Relaxed structures: Cs2WCl6

In Cs2WCl6, one Cl atom in 24 was replaced by O, S or Se. All runs used one cell of 36 atoms, in which the atoms and the lattice relaxed.

O substituting for Cl in Cs2WCl6 (Fm-3m), 1 in 24, relaxed in PBEsol (VASP):
{"group": "P4mm", "cell": {"a": 10.096, "c": 10.227}, "sites": [["Cl", "1a", 0, 0, 0.231], ["Cl", "1a", 0, 0, 0.7684], ["Cl", "1b", 0.5, 0.5, 0.2235], ["Cl", "2c", 0, 0.5, 0.2698], ["Cl", "2c", 0, 0.5, 0.7325], ["Cl", "4e", 0, 0.234, 0.9996], ["Cl", "4e", 0, 0.266, 0.5006], ["Cl", "4f", 0.2342, 0.5, 0.5018], ["Cl", "4f", 0.2647, 0.5, 0.9964], ["Cs", "4d", 0.2516, 0.2516, 0.7505], ["Cs", "4d", 0.2535, 0.2535, 0.2484], ["O", "1b", 0.5, 0.5, 0.8063], ["W", "1a", 0, 0, 0], ["W", "1b", 0.5, 0.5, 0.9749], ["W", "2c", 0, 0.5, 0.5012]]}

S substituting for Cl in Cs2WCl6 (Fm-3m), 1 in 24, relaxed in PBEsol (VASP):
{"group": "P4mm", "cell": {"a": 10.148, "c": 10.155}, "sites": [["Cl", "1a", 0, 0, 0.2374], ["Cl", "1a", 0, 0, 0.7718], ["Cl", "1b", 0.5, 0.5, 0.2186], ["Cl", "2c", 0, 0.5, 0.27], ["Cl", "2c", 0, 0.5, 0.7358], ["Cl", "4e", 0, 0.2329, 0.0042], ["Cl", "4e", 0, 0.2671, 0.5019], ["Cl", "4f", 0.2329, 0.5, 0.5036], ["Cl", "4f", 0.267, 0.5, 0.9944], ["Cs", "4d", 0.2471, 0.2471, 0.7524], ["Cs", "4d", 0.2549, 0.2549, 0.2497], ["S", "1b", 0.5, 0.5, 0.7556], ["W", "1a", 0, 0, 0.0056], ["W", "1b", 0.5, 0.5, 0.9679], ["W", "2c", 0, 0.5, 0.5033]]}

Se substituting for Cl in Cs2WCl6 (Fm-3m), 1 in 24, relaxed in PBEsol (VASP):
{"group": "P4mm", "cell": {"a": 10.177, "c": 10.139}, "sites": [["Cl", "1a", 0, 0, 0.2394], ["Cl", "1a", 0, 0, 0.773], ["Cl", "1b", 0.5, 0.5, 0.2181], ["Cl", "2c", 0, 0.5, 0.2698], ["Cl", "2c", 0, 0.5, 0.7363], ["Cl", "4e", 0, 0.2324, 0.0058], ["Cl", "4e", 0, 0.2677, 0.5021], ["Cl", "4f", 0.2321, 0.5, 0.5032], ["Cl", "4f", 0.2677, 0.5, 0.9941], ["Cs", "4d", 0.2452, 0.2452, 0.7532], ["Cs", "4d", 0.2552, 0.2552, 0.2499], ["Se", "1b", 0.5, 0.5, 0.7417], ["W", "1a", 0, 0, 0.0074], ["W", "1b", 0.5, 0.5, 0.9681], ["W", "2c", 0, 0.5, 0.5034]]}
